Relaxed structures: HfZr3

Films of HfZr3 with (11-20) faces were cut to different thicknesses. Each has the bulk's composition, and bare surfaces. The in-plane lattice was held at the bulk's, and all atoms relaxed.

The (11-20) surface of HfZr3 (P-6m2), 4.8 Å film, relaxed in PBEsol (Quantum ESPRESSO):
12
Lattice="10.1691 0 0 0 5.5077 0 0 0 16.1786" pbc="T T F"
Zr 2.507 1.14 6.59
Zr 7.662 1.14 6.59
Zr 5.085 4.304 6.597
Hf 0 4.472 6.631
Zr 5.085 1.654 8.089
Hf 0 1.852 8.089
Zr 2.541 3.714 8.089
Zr 7.628 3.714 8.089
Hf 0 4.472 9.548
Zr 2.507 1.14 9.588
Zr 7.662 1.14 9.588
Zr 5.085 4.304 9.581

The (11-20) surface of HfZr3 (P-6m2), 6.4 Å film, relaxed in PBEsol (Quantum ESPRESSO):
16
Lattice="10.1691 0 0 0 5.5077 0 0 0 17.7678" pbc="T T F"
Zr 5.085 3.988 6.61
Zr 2.481 1.172 6.675
Zr 7.688 1.172 6.675
Hf 0 4.655 6.667
Zr 5.085 1.231 8.148
Zr 2.536 3.887 8.085
Zr 7.633 3.887 8.085
Hf 0 2.04 8.16
Zr 5.085 3.985 9.62
Hf 0 4.794 9.608
Zr 2.536 1.133 9.683
Zr 7.633 1.133 9.683
Hf 0 1.901 11.101
Zr 2.481 3.926 11.092
Zr 7.688 3.926 11.092
Zr 5.085 1.234 11.158

The (11-20) surface of HfZr3 (P-6m2), 7.9 Å film, relaxed in PBEsol (Quantum ESPRESSO):
20
Lattice="10.1691 0 0 0 5.5077 0 0 0 19.3571" pbc="T T F"
Zr 2.51 1.036 6.642
Zr 7.659 1.036 6.642
Zr 5.085 4.471 6.639
Hf 0 4.494 6.67
Hf 0 1.875 8.132
Zr 5.085 1.861 8.115
Zr 2.524 3.631 8.115
Zr 7.645 3.631 8.115
Zr 2.52 0.928 9.679
Zr 7.649 0.928 9.679
Hf 0 4.581 9.679
Zr 5.085 4.572 9.679
Hf 0 1.875 11.225
Zr 5.085 1.861 11.242
Zr 2.524 3.631 11.242
Zr 7.645 3.631 11.242
Zr 2.51 1.036 12.715
Zr 7.659 1.036 12.715
Hf 0 4.494 12.687
Zr 5.085 4.471 12.718

The (11-20) surface of HfZr3 (P-6m2), 9.5 Å film, relaxed in PBEsol (Quantum ESPRESSO):
24
Lattice="10.1691 0 0 0 5.5077 0 0 0 20.9464" pbc="T T F"
Zr 2.504 1.047 6.627
Zr 7.666 1.047 6.627
Zr 5.085 4.456 6.617
Hf 0 4.49 6.665
Zr 5.085 1.844 8.101
Hf 0 1.875 8.136
Zr 2.531 3.639 8.103
Zr 7.638 3.639 8.103
Zr 2.519 0.938 9.684
Zr 7.65 0.938 9.684
Hf 0 4.579 9.68
Zr 5.085 4.554 9.684
Hf 0 1.825 11.266
Zr 5.085 1.8 11.262
Zr 2.519 3.692 11.263
Zr 7.65 3.692 11.263
Zr 2.531 0.885 12.843
Zr 7.638 0.885 12.843
Hf 0 4.629 12.811
Zr 5.085 4.598 12.846
Hf 0 1.736 14.281
Zr 5.085 1.702 14.33
Zr 2.504 3.801 14.319
Zr 7.666 3.801 14.319
